Pb2FeAsO6 (Fm-3m)

This crystal was derived from Ba2FeBiO6 (Fm-3m) by replacing Ba by Pb, then replacing Bi by As.

Method
r2SCAN: meta-GGA DFT (VASP), gave the structure
HSE06: hybrid DFT (VASP), at the r2SCAN geometry
PBEsol: plane-wave DFT (VASP), relaxed for itself

Computing times, on virtual CPUs of a shared AMD EPYC server
Method | k-points | One run
r2SCAN (VASP) | 7×7×7 | not given
r2SCAN (GPAW) | 7×7×7 | 4.5 min on 8 CPUs
PBEsol (VASP) | 7×7×7 | not given
LAK (VASP) | 7×7×7 | not given
MS1 (VASP) | 7×7×7 | not given
HSE06 (VASP) | 6×6×6 | not given
PBEsol+DMFT (w2dynamics) | 12×12×12 | not given
One run is the wall time to compute the 10-atom cell from scratch, at fixed geometry with those k-points, plus any analysis of its bands, orbitals and charges, which differs between methods. HSE06 (VASP) takes its exact exchange from every second k-point along each axis. DMFT's k-points and times are for primitive cells, which can have fewer atoms, and one run covers its bands and all the iterations of its loop.

Spin-orbit coupling is left out of the properties listed below, though the crystal holds Pb. Bulk Pb2FeAsO6 was computed with parallel spins. At its relaxed geometry under PBEsol, one antiparallel start ends about 130 meV per magnetic atom lower, so the moment, gap and stability given are not the ground state's.

Structure
The crystal is cubic (Fm-3m). Its primitive cell in extended XYZ format, in Å:
10
Lattice="0 3.8846 3.8846 3.8846 0 3.8846 3.8846 3.8846 0" pbc="T T T"
O 1.854 3.885 3.885
O 5.915 3.885 3.885
O 3.885 1.854 3.885
O 3.885 5.915 3.885
O 3.885 3.885 1.854
O 3.885 3.885 5.915
Fe 3.885 3.885 3.885
Pb 1.942 1.942 1.942
Pb 5.827 5.827 5.827
As 0 0 0

Properties
Band gap (eV): r2SCAN gives 0.86, HSE06 gives 1.75, PBEsol gives 0.35
Formation energy (eV/atom): r2SCAN gives −1.389, PBEsol gives −1.228
Spin moment per atom (μB): r2SCAN gives 0.50, HSE06 gives 0.50, PBEsol gives 0.50
Volume per atom (Å³): r2SCAN gives 11.72, PBEsol gives 11.68

In r2SCAN the valence edge is mainly O p and Pb s; the conduction edge is mainly Fe d. Dynamical mean-field theory (PBEsol+DMFT in w2dynamics; U = 7.2 eV and J = 0.82 eV on Fe d; a static U of 2 eV on As p and 8 eV on O p) describes the paramagnet at 600 K. Such results depend on U and J, and a gap is typically 0.6 eV off. The paramagnet is an insulator, whose states are 39% Fe d just below the gap and 32% just above. It has a gap of about 3.0 eV and unscreened d moments of up to 4.7 μB.

Stability
At 0 K, the machine-learned potential PET-OMat-S finds it unstable, with imaginary vibration at the zone centre (down to 46i cm⁻¹).